Trigonal V2WMo2C5 from first principles

V2WMo2C5 was built from V2WNb2C5 (R-3m; itself made from Nb4WC5 by substitution) by replacing Nb by Mo.

We optimised the atoms and lattice with plane-wave PBEsol in VASP, keeping the symmetry. For comparison we relaxed it with the machine-learned potential MACE-MPA-0.

Computing times, on virtual CPUs of a shared server
Method | k-points | One run
PBEsol (VASP) | 11×11×11 | 2.1 min on 4 CPUs
r2SCAN+rVV10 (VASP) | 11×11×11 | 6.6 min on 6 CPUs
MACE-MPA-0 | n/a | under 1 s on 1 CPU
One run is the wall time to compute the 10-atom cell from scratch, at fixed geometry with those k-points, plus any analysis of its bands, orbitals and charges, which differs between methods.

A machine-learned potential finds that this structure, once disturbed, distorts and gains at least 11 meV per atom. The density of states is a broadened average over interpolated bands, and can be 20% or more from the value at the Fermi level itself. The formation energy's elemental references include diamond-cubic C.

data_V2WMo2C5
_symmetry_space_group_name_H-M 'R-3m'
_symmetry_Int_Tables_number 166
_cell_length_a 3.003
_cell_length_b 3.003
_cell_length_c 37.06
_cell_angle_alpha 90
_cell_angle_beta 90
_cell_angle_gamma 120
loop_
_atom_site_label
_atom_site_fract_x
_atom_site_fract_y
_atom_site_fract_z
C1 0 0 0.3959
C2 0 0 0
C3 0 0 0.2012
V1 0 0 0.3013
Mo1 0 0 0.0964
W1 0 0 0.5

Property | Method and value
Formation energy (eV/atom) | PBEsol gives −0.138, MACE-MPA-0 gives −0.057
Volume per atom (Å³) | PBEsol gives 9.65, MACE-MPA-0 gives 9.92
Density of states at E_F (states/eV per atom) | PBEsol gives 0.48

It has no band gap in PBEsol, and the states at the Fermi level are mainly V d and Mo d.

At 0 K, MACE-MPA-0 finds it unstable, with imaginary vibration at the zone centre (down to 95i cm⁻¹).